Crystal record: ScHfZr2N (Cmc21)

ScHfZr2N was derived from ScZr3N (Cmcm; itself made from Hf3AlN by substitution) by replacing 33.3% of the Zr by Hf in an ordered pattern.

Method
The geometry is from PBEsol (VASP, 520 eV cutoff) under symmetry constraints. Values from the machine-learned potential PET-OMat-S follow a separate relaxation.

Computing times, on virtual CPUs of a shared server
Method | k-points | One run
PBEsol (VASP) | 11×11×4 | 3 min on 8 CPUs
PET-OMat-S | n/a | under 1 s on 1 CPU
One run is the wall time to compute the 10-atom cell from scratch, at fixed geometry with those k-points, plus any analysis of its bands, orbitals and charges, which differs between methods.

The density of states is a broadened average over interpolated bands, and can be 20% or more from the value at the Fermi level itself. A review of the runs doubts the density of states, as the average over energy may be far from the value at the Fermi level itself, and can even change the other way.

Structure
The crystal is orthorhombic (Cmc21). Its primitive cell in JSON:
{"lattice_angstrom": [[1.5976, -6.0527, 0.0], [1.5976, 6.0527, 0.0], [0.0, 0.0, 9.522]], "species": ["N", "N", "Sc", "Sc", "Hf", "Hf", "Zr", "Zr", "Zr", "Zr"], "fractional": [[0.0018, 0.9982, 0.9998], [0.9982, 0.0018, 0.4998], [0.2511, 0.7489, 0.7509], [0.7489, 0.2511, 0.2509], [0.6212, 0.3788, 0.9914], [0.3788, 0.6212, 0.4914], [0.3762, 0.6238, 0.0083], [0.6238, 0.3762, 0.5083], [0.9897, 0.0103, 0.7496], [0.0103, 0.9897, 0.2496]]}

Stability
At 0 K, PET-OMat-S finds no imaginary vibration in a supercell of 40 atoms. Its PBEsol energy of mixing from ScZr3N and ScHf3N in the Cmcm structure is −8 meV/atom.

Properties
Formation energy (eV/atom): PBEsol gives −0.821, PET-OMat-S gives −0.732
Volume per atom (Å³): PBEsol gives 18.42, PET-OMat-S gives 19.03
Bulk modulus (GPa): PET-OMat-S gives 103
Density of states within 0.4 eV of E_F (states/eV per atom): PBEsol gives 0.69

It has no band gap in PBEsol, and the states at the Fermi level are mainly Zr d and Sc d.